LaCoMnSi2 (I-4m2)

LaCoMnSi2 was built from PrCoMnSi2 (I-4m2; itself made from PrFe2Ge2 by substitution) by replacing Pr by La.

VASP relaxed the cell in PBEsol, with PBE PAW potentials (Si, Mn_pv, Co, La), a 500 eV cutoff, Gaussian smearing of 0.1 eV. That geometry also served for LAK (VASP). A copy was also relaxed with the machine-learned potential SevenNet-0.

Computing times, on virtual CPUs of a shared server
Method | k-points | One run
PBEsol (VASP) | 9×9×9 | 90 s on 8 CPUs
LAK (VASP) | 9×9×9 | 20 min on 6 CPUs
SevenNet-0 | n/a | under 1 s on 1 CPU
One run is the wall time to compute the 5-atom cell from scratch, at fixed geometry with those k-points, plus any analysis of its bands, orbitals and charges, which differs between methods.

The density of states is a broadened average over interpolated bands, and can be 20% or more from the value at the Fermi level itself. The formation energy's elemental references include antiferromagnetic fcc Mn. The spins were started parallel, and another order may lie lower.

data_LaCoMnSi2
_symmetry_space_group_name_H-M 'I-4m2'
_symmetry_Int_Tables_number 119
_cell_length_a 4.031
_cell_length_b 4.031
_cell_length_c 9.779
_cell_angle_alpha 90
_cell_angle_beta 90
_cell_angle_gamma 90
loop_
_atom_site_label
_atom_site_fract_x
_atom_site_fract_y
_atom_site_fract_z
Si1 0 0 0.3592
Mn1 0.5 0 0.25
Co1 0 0.5 0.25
La1 0 0 0

At 0 K, SevenNet-0 finds no imaginary vibration in a supercell of 40 atoms.

Formation energy (eV/atom): PBEsol gives −0.671, SevenNet-0 gives −0.655
Spin moment per atom (μB): PBEsol gives 0.10, LAK gives 0.67
Volume per atom (Å³): PBEsol gives 15.89, SevenNet-0 gives 16.74
Bulk modulus (GPa): SevenNet-0 gives 102
Density of states at E_F (states/eV per atom): PBEsol gives 0.76, LAK gives 0.54

It has no band gap in PBEsol, and the states at the Fermi level are mainly Mn d and Co d.